Relaxed structures: La4BiSb

The Sb and Bi atoms of La4BiSb were arranged in different patterns on the sites that they share. All patterns used one cell of 12 atoms with 4 of these sites, and the atoms and the lattice relaxed.

La4BiSb (Fmm2), relaxed in PBE:
{"group": "Fmm2", "cell": {"a": 6.626, "b": 6.627, "c": 18.415}, "sites": [["Bi", "4a", 0, 0, 0.8617], ["La", "4a", 0, 0, 0.3189], ["La", "4a", 0, 0, 0.6768], ["La", "8b", 0.25, 0.25, 0.0023], ["Sb", "4a", 0, 0, 0.138]]}
